Relaxed structures: NbSi3C4

In NbSi3C4, one Si atom in 12 (site 2 of 3) was replaced by Al, P or Ga. All runs used one cell of 32 atoms, in which the atoms and the lattice relaxed.

Al substituting for Si (site 2 of 3) in NbSi3C4 (P3m1), 1 in 12, relaxed in r2SCAN (VASP):
{"group": "P3m1", "cell": {"a": 6.305, "c": 10.607}, "sites": [["Al", "1a", 0, 0, 0.7019], ["C", "1a", 0, 0, 0.5075], ["C", "1a", 0, 0, 0.9943], ["C", "1b", "1/3", "2/3", 0.7575], ["C", "1c", "2/3", "1/3", 0.2311], ["C", "3d", 0.0003, 0.5001, 0.9956], ["C", "3d", 0.1666, 0.3333, 0.2303], ["C", "3d", 0.3438, 0.1719, 0.7591], ["C", "3d", 0.5014, 0.0027, 0.5238], ["Nb", "1c", "2/3", "1/3", 0.4348], ["Nb", "3d", 0.1692, 0.3384, 0.4325], ["Si", "1a", 0, 0, 0.1733], ["Si", "1b", "1/3", "2/3", 0.9377], ["Si", "3d", 0.0001, 0.5, 0.1743], ["Si", "3d", 0.3342, 0.1671, 0.9359], ["Si", "3d", 0.5027, 0.0053, 0.7052]]}

Al substituting for Si (site 2 of 3) in NbSi3C4 (P3m1), 1 in 12, relaxed in PBEsol (VASP):
{"group": "P3m1", "cell": {"a": 6.292, "c": 10.592}, "sites": [["Al", "1a", 0, 0, 0.7011], ["C", "1a", 0, 0, 0.5066], ["C", "1a", 0, 0, 0.9947], ["C", "1b", "1/3", "2/3", 0.7573], ["C", "1c", "2/3", "1/3", 0.2317], ["C", "3d", 0.0003, 0.5001, 0.9957], ["C", "3d", 0.1667, 0.3333, 0.231], ["C", "3d", 0.3438, 0.1719, 0.7589], ["C", "3d", 0.5013, 0.0026, 0.5232], ["Nb", "1c", "2/3", "1/3", 0.4341], ["Nb", "3d", 0.1693, 0.3387, 0.4318], ["Si", "1a", 0, 0, 0.1741], ["Si", "1b", "1/3", "2/3", 0.9378], ["Si", "3d", 0.334, 0.167, 0.9361], ["Si", "3d", 0.5, 0.0001, 0.175], ["Si", "3d", 0.5024, 0.0049, 0.705]]}

P substituting for Si (site 2 of 3) in NbSi3C4 (P3m1), 1 in 12, relaxed in r2SCAN (VASP):
{"group": "P3m1", "cell": {"a": 6.236, "c": 10.662}, "sites": [["C", "1a", 0, 0, 0.5458], ["C", "1a", 0, 0, 0.9942], ["C", "1b", "1/3", "2/3", 0.7575], ["C", "1c", "2/3", "1/3", 0.2291], ["C", "3d", 0.0066, 0.5033, 0.5197], ["C", "3d", 0.1667, 0.3335, 0.2276], ["C", "3d", 0.328, 0.164, 0.7584], ["C", "3d", 0.5001, 0.0001, 0.9939], ["Nb", "1c", "2/3", "1/3", 0.4306], ["Nb", "3d", 0.1555, 0.3109, 0.4338], ["P", "1a", 0, 0, 0.7067], ["Si", "1a", 0, 0, 0.1785], ["Si", "1b", "1/3", "2/3", 0.9372], ["Si", "3d", 0.0019, 0.501, 0.1746], ["Si", "3d", 0.0063, 0.5031, 0.6954], ["Si", "3d", 0.3328, 0.1664, 0.9395]]}

P substituting for Si (site 2 of 3) in NbSi3C4 (P3m1), 1 in 12, relaxed in PBEsol (VASP):
{"group": "P3m1", "cell": {"a": 6.228, "c": 10.631}, "sites": [["C", "1a", 0, 0, 0.5415], ["C", "1a", 0, 0, 0.9945], ["C", "1b", "1/3", "2/3", 0.7576], ["C", "1c", "2/3", "1/3", 0.2303], ["C", "3d", 0.0053, 0.5027, 0.5192], ["C", "3d", 0.1667, 0.3333, 0.2289], ["C", "3d", 0.3274, 0.1637, 0.7578], ["C", "3d", 0.5001, 0.0001, 0.9942], ["Nb", "1c", "2/3", "1/3", 0.4321], ["Nb", "3d", 0.1583, 0.3166, 0.4332], ["P", "1a", 0, 0, 0.7046], ["Si", "1a", 0, 0, 0.1782], ["Si", "1b", "1/3", "2/3", 0.9377], ["Si", "3d", 0.0012, 0.5006, 0.1756], ["Si", "3d", 0.0057, 0.5028, 0.6956], ["Si", "3d", 0.333, 0.1665, 0.9395]]}

Ga substituting for Si (site 2 of 3) in NbSi3C4 (P3m1), 1 in 12, relaxed in r2SCAN (VASP):
{"group": "P3m1", "cell": {"a": 6.308, "c": 10.621}, "sites": [["C", "1a", 0, 0, 0.5042], ["C", "1a", 0, 0, 0.9944], ["C", "1b", "1/3", "2/3", 0.7578], ["C", "1c", "2/3", "1/3", 0.2316], ["C", "3d", 0.0002, 0.5001, 0.9958], ["C", "3d", 0.1667, 0.3334, 0.23], ["C", "3d", 0.3467, 0.1733, 0.7597], ["C", "3d", 0.5012, 0.0024, 0.524], ["Ga", "1a", 0, 0, 0.7014], ["Nb", "1c", "2/3", "1/3", 0.4356], ["Nb", "3d", 0.1696, 0.3392, 0.4318], ["Si", "1a", 0, 0, 0.1734], ["Si", "1b", "1/3", "2/3", 0.9379], ["Si", "3d", 0.0001, 0.5, 0.1744], ["Si", "3d", 0.3343, 0.1672, 0.9365], ["Si", "3d", 0.5024, 0.0048, 0.7049]]}

Ga substituting for Si (site 2 of 3) in NbSi3C4 (P3m1), 1 in 12, relaxed in PBEsol (VASP):
{"group": "P3m1", "cell": {"a": 6.293, "c": 10.605}, "sites": [["C", "1a", 0, 0, 0.5047], ["C", "1a", 0, 0, 0.9948], ["C", "1b", "1/3", "2/3", 0.7575], ["C", "1c", "2/3", "1/3", 0.2321], ["C", "3d", 0.0002, 0.5001, 0.9959], ["C", "3d", 0.1667, 0.3334, 0.2307], ["C", "3d", 0.3457, 0.1728, 0.7593], ["C", "3d", 0.5011, 0.0022, 0.5234], ["Ga", "1a", 0, 0, 0.7008], ["Nb", "1c", "2/3", "1/3", 0.4348], ["Nb", "3d", 0.1695, 0.339, 0.4313], ["Si", "1a", 0, 0, 0.1741], ["Si", "1b", "1/3", "2/3", 0.938], ["Si", "3d", 0.3341, 0.1671, 0.9367], ["Si", "3d", 0.5001, 0.0001, 0.1751], ["Si", "3d", 0.5022, 0.0044, 0.7046]]}
